Relaxed structures: Ir2Co5Ni

A uniaxial stress strained Ir2Co5Ni along [100]. Positive strain is tensile. Indices refer to the conventional cell of the ordered crystal (C2/m). The atoms and the rest of the lattice relaxed, so that the only stress is the imposed one.

Ir2Co5Ni (C2/m), -1.6% uniaxial strain along [100], spin-polarized, relaxed in PBEsol (VASP):
{"group": "C2/m", "cell": {"a": 8.563, "b": 5.156, "c": 4.338, "beta": 108.05}, "sites": [["Co", "2a", 0, 0, 0], ["Co", "4e", 0.25, 0.25, 0], ["Co", "4i", 0.2499, 0, 0.4975], ["Ir", "4h", 0, 0.2493, 0.5], ["Ni", "2b", 0, 0.5, 0]]}

Ir2Co5Ni (C2/m), -0.8% uniaxial strain along [100], spin-polarized, relaxed in PBEsol (VASP):
{"group": "C2/m", "cell": {"a": 8.633, "b": 5.14, "c": 4.343, "beta": 108.43}, "sites": [["Co", "2a", 0, 0, 0], ["Co", "4e", 0.25, 0.25, 0], ["Co", "4i", 0.2498, 0, 0.4975], ["Ir", "4h", 0, 0.2494, 0.5], ["Ni", "2b", 0, 0.5, 0]]}

Ir2Co5Ni (C2/m), +0.8% uniaxial strain along [100], spin-polarized, relaxed in PBEsol (VASP):
{"group": "C2/m", "cell": {"a": 8.772, "b": 5.111, "c": 4.353, "beta": 109.16}, "sites": [["Co", "2a", 0, 0, 0], ["Co", "4e", 0.25, 0.25, 0], ["Co", "4i", 0.2495, 0, 0.4975], ["Ir", "4h", 0, 0.2495, 0.5], ["Ni", "2b", 0, 0.5, 0]]}

Ir2Co5Ni (C2/m), +1.6% uniaxial strain along [100], spin-polarized, relaxed in PBEsol (VASP):
{"group": "C2/m", "cell": {"a": 8.842, "b": 5.097, "c": 4.358, "beta": 109.52}, "sites": [["Co", "2a", 0, 0, 0], ["Co", "4e", 0.25, 0.25, 0], ["Co", "4i", 0.2494, 0, 0.4974], ["Ir", "4h", 0, 0.2496, 0.5], ["Ni", "2b", 0, 0.5, 0]]}

Ir2Co5Ni (C2/m), +1.6% uniaxial strain along [100], other dimensions held, spin-polarized, relaxed in PBEsol (VASP):
{"group": "C2/m", "cell": {"a": 8.842, "b": 5.125, "c": 4.356, "beta": 109.07}, "sites": [["Co", "2a", 0, 0, 0], ["Co", "4e", 0.25, 0.25, 0], ["Co", "4i", 0.2495, 0, 0.4975], ["Ir", "4h", 0, 0.2495, 0.5], ["Ni", "2b", 0, 0.5, 0]]}
